Crystal record: Sr4Co3F14 (P-62m)

The starting structure is that of Sr4Zn3F14 (P-62m), with Zn replaced by Co.

Method
VASP relaxed the atoms and the lattice in PBE+U, with PBE PAW potentials (F, Co, Sr_sv), a 520 eV cutoff, Gaussian smearing of 0.05 eV, U = 3.32 eV on Co d and 4×4×3 k-points along the computed cell's own vectors. r2SCAN was run once at that geometry, with no U, from the same starting spins. The spins are collinear and spin–orbit coupling is left out, so no moment has an orbital part. An atom's moment is the part within a sphere round it, so the atoms' moments needn't add up to the cell's. In a test, such moments on V to Ni lay typically 0.2 to 0.4 μB from measured ordered moments. In a test, a search of spin orders like the one below ended with antiparallel spins for three in four known antiferromagnets, and with parallel ones for seven in eight ferromagnets.

Computing times, on virtual CPUs of a shared server
Method | k-points | Work | Runs | Total CPU time
PBE+U (VASP) | 4×4×3 | 1 cell of 21 atoms, relaxed | 5 | 2.9 h
r2SCAN (VASP) | 4×4×3 | 1 cell of 21 atoms, fixed geometry | 1 | 68 min
A total includes any relaxation, mostly from another method's geometry, and further runs for band edges, spin states, other properties or references, whose cells and meshes can differ.

The PBE+U formation energy is against the pure elements, each relaxed by the same method but with no U on Co. It includes the fitted corrections of Wang et al. (2021) that the Materials Project uses: −0.462 eV for each F and −1.638 eV for each Co. In a test on known compounds, such values lay typically 0.05 eV per atom from measured enthalpies, and over 0.18 in one case of ten. It doesn't show whether the crystal is stable against other compounds.

Results
Property | Method and value
Net spin moment of the 21-atom cell | PBE+U gives 9.00 μB, r2SCAN gives 9.00 μB
Formation energy | PBE+U gives −3.380 eV/atom
Volume | PBE+U gives 14.20 Å³ per atom

In PBE+U the state given has parallel spins, and a gap at the computed k-points. Its spins started with sizes of 4 μB on Co. The crystal was first relaxed from a start with parallel spins, and one other pattern of signs was then tried at that geometry. The first state is the one given. The other had antiparallel spins that don't cancel, with a net moment of 3.00 μB for this cell, and lay 53 meV per atom of Co above it. An order that wasn't tried may lie lower. The relaxation kept the symmetry of the atoms and their starting spins. Any distortions of under 0.02 Å were then averaged out.

Structure
The crystal is hexagonal (P-62m). Its 21-atom cell in JSON:
{"lattice_angstrom": [[6.944, 0.0, 0.0], [-3.472, 6.0136, 0.0], [0.0, 0.0, 7.1389]], "species": ["F", "F", "F", "F", "F", "F", "F", "F", "F", "F", "F", "F", "F", "F", "Co", "Co", "Co", "Sr", "Sr", "Sr", "Sr"], "fractional": [[0.2368, 0.0, 0.0], [0.0, 0.6044, 0.733], [0.3956, 0.3956, 0.733], [0.6667, 0.3333, 0.0], [0.3333, 0.6667, 0.0], [0.6044, 0.0, 0.733], [0.7632, 0.7632, 0.0], [0.7358, 0.7358, 0.5], [0.0, 0.2642, 0.5], [0.2642, 0.0, 0.5], [0.6044, 0.0, 0.267], [0.0, 0.6044, 0.267], [0.3956, 0.3956, 0.267], [0.0, 0.2368, 0.0], [0.5224, 0.0, 0.0], [0.4776, 0.4776, 0.0], [0.0, 0.5224, 0.0], [0.3333, 0.6667, 0.5], [0.6667, 0.3333, 0.5], [0.0, 0.0, 0.2624], [0.0, 0.0, 0.7376]]}

Spin moments in μB, in the same order of atoms:
PBE+U: 0.05 0.04 0.04 0.06 0.06 0.04 0.05 0.00 0.00 0.00 0.04 0.04 0.04 0.05 2.77 2.77 2.77 0.00 0.00 0.00 0.00
r2SCAN: 0.06 0.05 0.05 0.07 0.07 0.05 0.06 0.00 0.00 0.00 0.05 0.05 0.05 0.06 2.74 2.74 2.74 0.00 0.00 0.00 0.00